Computed properties of MgMn2Zn3Se6 (P-62m)

This crystal was derived from MgSe (P63mc) by replacing 83.3% of the Mg by Ca in an ordered pattern, then replacing Ca by Mn, then replacing 60% of the Mn by Zn in an ordered pattern.

Structure relaxed by r2SCAN in the program VASP. Relaxed separately: PBEsol (Quantum ESPRESSO) and the machine-learned potential SevenNet-0.

Computing times, on virtual CPUs of a shared Intel Xeon server
Method | k-points | One run
r2SCAN (VASP) | 6×5×5 | not given
r2SCAN (GPAW) | 6×5×5 | 18 min on 8 CPUs
PBEsol (Quantum ESPRESSO) | 6×5×5 | not given
v2-sregTM (VASP) | 6×5×5 | not given
HSE06 (VASP) | 4×3×3 | not given
SevenNet-0 | n/a | under 1 s on 1 CPU
PBEsol+DMFT (w2dynamics) | 6×6×6 | not given
One run is the wall time to compute the 12-atom cell from scratch, at fixed geometry with those k-points, plus any analysis of its bands, orbitals and charges, which differs between methods. DMFT's k-points and times are for primitive cells, which can have fewer atoms, and one run covers its bands and all the iterations of its loop.

A machine-learned potential finds that this structure, once disturbed, distorts and gains at least 91 meV per atom. The formation energy's elemental references include antiferromagnetic fcc Mn. The density of states is a broadened average over interpolated bands, and can be 20% or more from the value at the Fermi level itself. The spins were started parallel, and another order may lie lower.

The crystal is hexagonal (P-62m). Its primitive cell in POSCAR format:
MgMn2Zn3Se6
1.0
0 0 5.7486
0 7.5142 0
-6.5075 -3.7571 0
Zn Mn Mg Se
3 2 1 6
Direct
0.9392 0.3333 0.9995
0.9392 0.6672 0.6672
0.9392 0.9995 0.3333
0.4392 0 0.6667
0.4392 0.6667 0
0.4392 0.3333 0.3333
0.4392 0.3333 0.9985
0.4392 0.6682 0.6682
0.4392 0.9985 0.3333
0.9392 0 0.6667
0.9392 0.3333 0.3333
0.9392 0.6667 0

Formation energy (eV/atom): r2SCAN gives −0.822, PBEsol gives −0.487, SevenNet-0 gives −0.613
Spin moment per atom (μB): r2SCAN gives 0.83, PBEsol gives 0.83
Volume per atom (Å³): r2SCAN gives 23.42, PBEsol gives 22.63, SevenNet-0 gives 23.32
Density of states within 0.4 eV of E_F (states/eV per atom): r2SCAN gives 0.04, PBEsol gives 0.11

It has no band gap in r2SCAN, and the states at the Fermi level are mainly Se p and Mn d. Dynamical mean-field theory (PBEsol+DMFT in w2dynamics; U = 6 eV and J = 0.76 eV on Mn d; a static U of 3 eV on Se p) describes the paramagnet at 600 K. Such results depend on U and J, and some true Mott insulators stay metals. The paramagnet is a semimetal, or has a gap too narrow to survive at this temperature. It has unscreened d moments of up to 4.8 μB.

At 0 K, SevenNet-0 finds it unstable, with imaginary vibration at the zone centre (down to 62i cm⁻¹).